Relaxed structures: Sn2Si4C5Ge

In Sn2Si4C5Ge, one Sn atom in 4 (4-fold site) was replaced by Al, In or Bi. All runs used one cell of 24 atoms, in which the atoms and the lattice relaxed.

Sn2Si4C5Ge (Pm), relaxed in r2SCAN (VASP):
{"group": "Pm", "cell": {"a": 4.597, "b": 3.182, "c": 10.869, "beta": 91.14}, "sites": [["C", "1a", 0.0043, 0, 0.3537], ["C", "1a", 0.0235, 0, 0.6247], ["C", "1b", 0.4513, 0.5, 0.7876], ["C", "1b", 0.5023, 0.5, 0.2211], ["C", "1b", 0.5077, 0.5, 0.4964], ["Ge", "1a", 0.909, 0, 0.0194], ["Si", "1a", 0.7241, 0, 0.2255], ["Si", "1a", 0.751, 0, 0.4936], ["Si", "1b", 0.2442, 0.5, 0.3536], ["Si", "1b", 0.2527, 0.5, 0.6365], ["Sn", "1a", 0.7559, 0, 0.7856], ["Sn", "1b", 0.3741, 0.5, 0.0023]]}

Sn2Si4C5Ge (Pm), relaxed in PBEsol (VASP):
{"group": "Pm", "cell": {"a": 4.595, "b": 3.173, "c": 10.858, "beta": 91.2}, "sites": [["C", "1a", 0.4515, 0, 0.7883], ["C", "1a", 0.5001, 0, 0.2205], ["C", "1a", 0.5071, 0, 0.4963], ["C", "1b", 0.0036, 0.5, 0.3539], ["C", "1b", 0.0233, 0.5, 0.6246], ["Ge", "1b", 0.9103, 0.5, 0.0198], ["Si", "1a", 0.2429, 0, 0.3536], ["Si", "1a", 0.2529, 0, 0.6365], ["Si", "1b", 0.7226, 0.5, 0.2257], ["Si", "1b", 0.7497, 0.5, 0.4934], ["Sn", "1a", 0.378, 0, 0.0017], ["Sn", "1b", 0.758, 0.5, 0.7856]]}

Al substituting for Sn (4-fold site) in Sn2Si4C5Ge (Pm), 1 in 4, relaxed in r2SCAN (VASP):
24
Lattice="-4.6108 3.1712 0.0429 4.6108 3.1712 -0.0429 0.0937 -3.1712 -10.5707" pbc="T T T"
C -1.964 1.586 -8.496
Sn 1.24 -0.009 -8.373
C 2.619 1.586 -8.363
Sn -3.371 0.009 -8.33
Si -1.093 1.586 -6.81
Si 3.531 1.586 -6.759
C -0.033 0.005 -6.637
C -0.033 3.167 -6.637
C -2.282 1.586 -5.269
Si 1.205 0 -5.227
C 2.331 1.586 -5.23
Si 1.205 3.171 -5.227
C 0.027 -0.002 -3.703
Si -1.074 1.586 -3.727
Si 3.521 1.586 -3.686
C 0.027 3.173 -3.703
C -2.277 1.586 -2.292
Si -3.308 3.171 -2.28
Si 1.302 3.171 -2.323
C 2.323 1.586 -2.179
Ge 0.266 3.422 -0.21
Ge 0.266 6.091 -0.21
Sn -1.604 1.586 -0.023
Al -1.886 4.757 -0.014

Al substituting for Sn (4-fold site) in Sn2Si4C5Ge (Pm), 1 in 4, relaxed in PBEsol (VASP):
24
Lattice="-4.6022 3.1655 0.0454 4.6022 3.1655 -0.0454 0.0992 -3.1655 -10.5671" pbc="T T T"
C -1.955 1.583 -8.494
Sn 1.234 -0.01 -8.368
C 2.616 1.583 -8.367
Sn -3.369 0.01 -8.323
Si -1.088 1.583 -6.806
Si 3.528 1.583 -6.757
C -0.029 0.005 -6.633
C -0.029 3.161 -6.633
C -2.272 1.583 -5.264
Si 1.212 0 -5.224
C 2.332 1.583 -5.228
Si 1.212 3.165 -5.224
C 0.031 -0.002 -3.704
Si -1.064 1.583 -3.728
Si 3.523 1.583 -3.688
C 0.031 3.167 -3.704
C -2.262 1.583 -2.285
Si -3.294 3.167 -2.28
Si 1.308 3.164 -2.326
C 2.333 1.583 -2.178
Ge 0.262 3.416 -0.213
Ge 0.262 6.081 -0.213
Sn -1.614 1.583 -0.017
Al -1.917 4.748 -0.013

In substituting for Sn (4-fold site) in Sn2Si4C5Ge (Pm), 1 in 4, relaxed in r2SCAN (VASP):
24
Lattice="-4.617 3.1789 0.0498 4.617 3.1789 -0.0498 0.1072 -3.1789 -10.813" pbc="T T T"
Sn -3.387 -0.013 -8.46
Sn 1.23 0.013 -8.51
C -2.024 1.589 -8.503
C 2.643 1.589 -8.548
Si -1.106 1.589 -6.88
Si 3.529 1.589 -6.918
C -0.041 0.007 -6.759
C -0.041 3.172 -6.759
C 2.328 1.589 -5.389
Si 1.204 0 -5.349
C -2.29 1.589 -5.348
Si 1.204 3.179 -5.349
C 0.019 -0.006 -3.815
Si -1.081 1.589 -3.813
Si 3.52 1.589 -3.848
C 0.019 3.185 -3.815
C -2.271 1.589 -2.365
C 2.3 1.589 -2.4
Si -3.308 3.17 -2.395
Si 1.309 3.187 -2.445
Ge -4.223 2.969 -0.169
Ge 0.394 3.389 -0.219
Sn -1.577 1.589 -0.016
In -1.892 4.768 -0.008

In substituting for Sn (4-fold site) in Sn2Si4C5Ge (Pm), 1 in 4, relaxed in PBEsol (VASP):
24
Lattice="-4.6129 3.1731 0.0518 4.6129 3.1731 -0.0518 0.1119 -3.1731 -10.7909" pbc="T T T"
Sn 1.223 0.013 -8.495
C -2.02 1.587 -8.495
C 2.642 1.587 -8.542
Sn -3.39 -0.013 -8.443
Si -1.103 1.587 -6.867
Si 3.528 1.587 -6.907
C -0.038 0.007 -6.745
C -0.038 3.166 -6.745
C 2.33 1.587 -5.378
Si 1.21 0 -5.337
C -2.285 1.587 -5.335
Si 1.21 3.173 -5.337
C 0.023 -0.006 -3.809
Si -1.073 1.587 -3.805
Si 3.524 1.587 -3.841
C 0.023 3.18 -3.809
C 2.309 1.587 -2.387
Si -3.299 3.164 -2.389
Si 1.314 3.182 -2.44
C -2.259 1.587 -2.349
Ge -4.225 2.964 -0.17
Ge 0.388 3.383 -0.222
Sn -1.588 1.587 -0.009
In -1.9 4.76 -0.003

Bi substituting for Sn (4-fold site) in Sn2Si4C5Ge (Pm), 1 in 4, relaxed in r2SCAN (VASP):
24
Lattice="-4.6265 3.1899 0.0519 4.6265 3.1899 -0.0519 0.1106 -3.1899 -10.9831" pbc="T T T"
C 2.595 1.595 -8.657
Sn -3.414 0.011 -8.561
Sn 1.212 -0.011 -8.613
C -2.014 1.595 -8.527
Si 3.512 1.595 -7.026
Si -1.104 1.595 -6.931
C -0.05 -0.005 -6.846
C -0.05 3.195 -6.846
C 2.323 1.595 -5.498
Si 1.201 0 -5.434
C -2.301 1.595 -5.403
Si 1.201 3.19 -5.434
Si 3.535 1.595 -3.96
C 0.01 0.003 -3.897
Si -1.103 1.595 -3.87
C 0.01 3.187 -3.897
C 2.326 1.595 -2.548
Si -3.318 3.203 -2.478
Si 1.308 3.177 -2.53
C -2.323 1.595 -2.425
Ge 0.5 2.94 -0.223
Ge -4.126 3.44 -0.171
Sn -1.891 1.595 -0.004
Bi -1.56 4.785 -0.002

Bi substituting for Sn (4-fold site) in Sn2Si4C5Ge (Pm), 1 in 4, relaxed in PBEsol (VASP):
24
Lattice="-4.6247 3.1829 0.0558 4.6247 3.1829 -0.0558 0.1202 -3.1829 -10.9547" pbc="T T T"
Sn 1.207 -0.011 -8.595
C 2.597 1.591 -8.646
Sn -3.417 0.011 -8.539
C -2.009 1.591 -8.513
Si 3.515 1.591 -7.012
Si -1.098 1.591 -6.912
C -0.044 -0.005 -6.829
C -0.044 3.188 -6.829
C 2.329 1.591 -5.484
Si 1.211 0 -5.419
C -2.293 1.591 -5.386
Si 1.211 3.183 -5.419
Si 3.545 1.591 -3.953
C 0.018 0.003 -3.889
Si -1.091 1.591 -3.858
C 0.018 3.18 -3.889
C 2.338 1.591 -2.532
Si -3.306 3.196 -2.469
Si 1.319 3.17 -2.525
C -2.309 1.591 -2.408
Ge 0.491 2.926 -0.23
Ge -4.134 3.44 -0.174
Sn -1.909 1.591 0.004
Bi -1.566 4.774 0.017
